Relaxed structures: Ba4HfZr3O12

Biaxial strain was applied to Ba4HfZr3O12 in the (001) plane. Positive strain is tensile. The atoms and the rest of the lattice relaxed, so that the only stress is the imposed one.

Ba4HfZr3O12 (Im-3m), -2% biaxial strain in the (001) plane, relaxed in LDA (VASP):
{"group": "I4/mmm", "cell": {"a": 8.137, "c": 8.391}, "sites": [["Ba", "8f", 0.25, 0.25, 0.25], ["Hf", "2b", 0, 0, 0.5], ["O", "4d", 0, 0.5, 0.25], ["O", "4e", 0, 0, 0.2516], ["O", "8i", 0, 0.2499, 0], ["O", "8j", 0, 0.2488, 0.5], ["Zr", "2a", 0, 0, 0], ["Zr", "4c", 0, 0.5, 0]]}

Ba4HfZr3O12 (Im-3m), -1% biaxial strain in the (001) plane, relaxed in LDA (VASP):
{"group": "I4/mmm", "cell": {"a": 8.22, "c": 8.346}, "sites": [["Ba", "8f", 0.25, 0.25, 0.25], ["Hf", "2b", 0, 0, 0.5], ["O", "4d", 0, 0.5, 0.25], ["O", "4e", 0, 0, 0.2515], ["O", "8i", 0, 0.25, 0], ["O", "8j", 0, 0.2487, 0.5], ["Zr", "2a", 0, 0, 0], ["Zr", "4c", 0, 0.5, 0]]}

Ba4HfZr3O12 (Im-3m), +1% biaxial strain in the (001) plane, relaxed in LDA (VASP):
{"group": "I4/mmm", "cell": {"a": 8.387, "c": 8.263}, "sites": [["Ba", "8f", 0.25, 0.25, 0.25], ["Hf", "2b", 0, 0, 0.5], ["O", "4d", 0, 0.5, 0.25], ["O", "4e", 0, 0, 0.2513], ["O", "8i", 0, 0.25, 0], ["O", "8j", 0, 0.2485, 0.5], ["Zr", "2a", 0, 0, 0], ["Zr", "4c", 0, 0.5, 0]]}

Ba4HfZr3O12 (Im-3m), +2% biaxial strain in the (001) plane, relaxed in LDA (VASP):
{"group": "I4/mmm", "cell": {"a": 8.47, "c": 8.226}, "sites": [["Ba", "8f", 0.25, 0.25, 0.25], ["Hf", "2b", 0, 0, 0.5], ["O", "4d", 0, 0.5, 0.25], ["O", "4e", 0, 0, 0.2512], ["O", "8i", 0, 0.2501, 0], ["O", "8j", 0, 0.2484, 0.5], ["Zr", "2a", 0, 0, 0], ["Zr", "4c", 0, 0.5, 0]]}

Ba4HfZr3O12 (Im-3m), +2% biaxial strain in the (001) plane, other dimensions held, relaxed in LDA (VASP):
{"group": "I4/mmm", "cell": {"a": 8.47, "c": 8.303}, "sites": [["Ba", "8f", 0.25, 0.25, 0.25], ["Hf", "2b", 0, 0, 0.5], ["O", "4d", 0, 0.5, 0.25], ["O", "4e", 0, 0, 0.2513], ["O", "8i", 0, 0.25, 0], ["O", "8j", 0, 0.2484, 0.5], ["Zr", "2a", 0, 0, 0], ["Zr", "4c", 0, 0.5, 0]]}
